Relaxed structures: K2PdC2

One point defect at a time was put into K2PdC2: Pd vacancy; C interstitial. The perfect cell has 30 atoms. Its lattice was held, and the atoms relaxed.

K2PdC2 (P-3m1), relaxed in r2SCAN:
{"group": "P-3m1", "cell": {"a": 5.113, "c": 5.26}, "sites": [["C", "2c", 0, 0, 0.3802], ["K", "2d", "1/3", "2/3", 0.2823], ["Pd", "1a", 0, 0, 0]]}

K2PdC2 (P-3m1), relaxed in r2SCAN+rVV10:
{"group": "P-3m1", "cell": {"a": 5.064, "c": 5.253}, "sites": [["C", "2c", 0, 0, 0.38], ["K", "2d", "1/3", "2/3", 0.2835], ["Pd", "1a", 0, 0, 0]]}

A neutral Pd vacancy in K2PdC2 (P-3m1), 30-atom cell, relaxed in r2SCAN:
{"group": "P-31m", "cell": {"a": 8.857, "c": 10.52}, "sites": [["C", "2e", 0, 0, 0.191], ["C", "2e", 0, 0, 0.3107], ["C", "4h", "1/3", "2/3", 0.1899], ["C", "4h", "1/3", "2/3", 0.3098], ["K", "6k", 0, 0.3231, 0.1383], ["K", "6k", 0, 0.3335, 0.6396], ["Pd", "1b", 0, 0, 0.5], ["Pd", "2c", "1/3", "2/3", 0], ["Pd", "2d", "1/3", "2/3", 0.5]]}

A neutral Pd vacancy in K2PdC2 (P-3m1), 30-atom cell, relaxed in PBEsol:
{"group": "P-31m", "cell": {"a": 8.81, "c": 10.454}, "sites": [["C", "2e", 0, 0, 0.1902], ["C", "2e", 0, 0, 0.3113], ["C", "4h", "1/3", "2/3", 0.1892], ["C", "4h", "1/3", "2/3", 0.3105], ["K", "6k", 0, 0.322, 0.1372], ["K", "6k", 0, 0.3336, 0.6386], ["Pd", "1b", 0, 0, 0.5], ["Pd", "2c", "1/3", "2/3", 0], ["Pd", "2d", "1/3", "2/3", 0.5]]}

A neutral Pd vacancy in K2PdC2 (P-3m1), 30-atom cell, relaxed in r2SCAN+rVV10:
{"group": "P-31m", "cell": {"a": 8.77, "c": 10.506}, "sites": [["C", "2e", 0, 0, 0.1906], ["C", "2e", 0, 0, 0.3105], ["C", "4h", "1/3", "2/3", 0.1899], ["C", "4h", "1/3", "2/3", 0.3099], ["K", "6k", 0, 0.3231, 0.1379], ["K", "6k", 0, 0.3335, 0.6401], ["Pd", "1b", 0, 0, 0.5], ["Pd", "2c", "1/3", "2/3", 0], ["Pd", "2d", "1/3", "2/3", 0.5]]}

A neutral C interstitial in K2PdC2 (P-3m1), 30-atom cell, relaxed in r2SCAN:
31
Lattice="7.6702 4.4284 0 7.6702 -4.4284 0 0 0 -10.5204" pbc="T T T"
Pd 7.694 -4.409 -10.341
K 12.703 -1.517 -9.507
K 2.731 -1.528 -9.16
K 7.708 -1.291 -9.16
C 5.17 0.027 -8.758
C 10.273 0.044 -8.758
C 8.125 -4.16 -8.522
C 5.254 0.019 -7.5
C 10.309 0.121 -7.5
C 8.028 -4.216 -7.221
K 10.49 -2.794 -6.955
K 5.329 -3.022 -6.853
K 7.713 1.707 -6.853
C 8.02 -4.221 -5.916
Pd 5.234 0.015 -5.503
Pd 10.295 0.106 -5.503
K 2.729 -1.492 -4.143
K 7.737 -1.311 -4.143
Pd 7.776 -4.361 -4.035
K 12.641 -1.553 -3.665
C 5.135 -0.016 -3.499
C 10.219 0.036 -3.499
C 14.924 -0.234 -2.185
C 10.171 -0.054 -2.243
C 5.034 -0.012 -2.243
K 7.655 1.265 -1.716
K 12.588 1.578 -1.716
K 10.041 -3.054 -1.598
C 14.146 -0.684 -1.265
Pd 5.062 -0.01 -0.238
Pd 10.188 -0.031 -0.238

A neutral C interstitial in K2PdC2 (P-3m1), 30-atom cell, relaxed in PBEsol:
31
Lattice="7.6293 4.4048 0 7.6293 -4.4048 0 0 0 -10.4539" pbc="T T T"
Pd 7.646 -4.389 -10.291
K 12.62 -1.518 -9.456
K 2.713 -1.525 -9.117
K 7.66 -1.284 -9.117
C 5.136 0.022 -8.717
C 10.212 0.041 -8.717
C 8.087 -4.134 -8.485
C 5.225 0.018 -7.451
C 10.252 0.12 -7.451
C 7.989 -4.191 -7.179
K 10.433 -2.78 -6.897
K 5.303 -3.01 -6.782
K 7.669 1.701 -6.782
C 7.98 -4.197 -5.869
Pd 5.213 0.015 -5.474
Pd 10.244 0.111 -5.474
K 2.722 -1.476 -4.124
K 7.707 -1.3 -4.124
Pd 7.739 -4.335 -3.997
K 12.57 -1.546 -3.627
C 5.118 -0.015 -3.49
C 10.17 0.043 -3.49
C 14.846 -0.233 -2.161
C 5.013 -0.013 -2.227
C 10.12 -0.049 -2.227
K 7.618 1.265 -1.697
K 12.529 1.569 -1.697
K 9.981 -3.041 -1.573
C 14.053 -0.69 -1.245
Pd 5.032 -0.011 -0.243
Pd 10.131 -0.032 -0.243

A neutral C interstitial in K2PdC2 (P-3m1), 30-atom cell, relaxed in r2SCAN+rVV10:
31
Lattice="7.5953 4.3852 0 7.5953 -4.3852 0 0 0 -10.506" pbc="T T T"
Pd 7.62 -4.365 -10.341
K 12.595 -1.493 -9.461
K 2.704 -1.512 -9.148
K 7.633 -1.279 -9.148
C 5.121 0.031 -8.742
C 10.178 0.043 -8.742
C 8.04 -4.123 -8.52
C 5.205 0.022 -7.484
C 10.211 0.12 -7.484
C 7.94 -4.18 -7.219
K 10.386 -2.768 -6.952
K 5.274 -2.983 -6.852
K 7.644 1.683 -6.852
C 7.936 -4.183 -5.914
Pd 5.182 0.017 -5.491
Pd 10.196 0.103 -5.491
K 2.698 -1.48 -4.128
K 7.658 -1.3 -4.128
Pd 7.698 -4.32 -4.033
K 12.522 -1.535 -3.682
C 5.083 -0.013 -3.49
C 10.121 0.032 -3.49
C 14.777 -0.233 -2.182
C 10.077 -0.059 -2.235
C 4.982 -0.005 -2.235
K 7.584 1.245 -1.719
K 12.461 1.569 -1.719
K 9.949 -3.021 -1.604
C 13.992 -0.686 -1.269
Pd 5.013 -0.002 -0.232
Pd 10.095 -0.034 -0.232
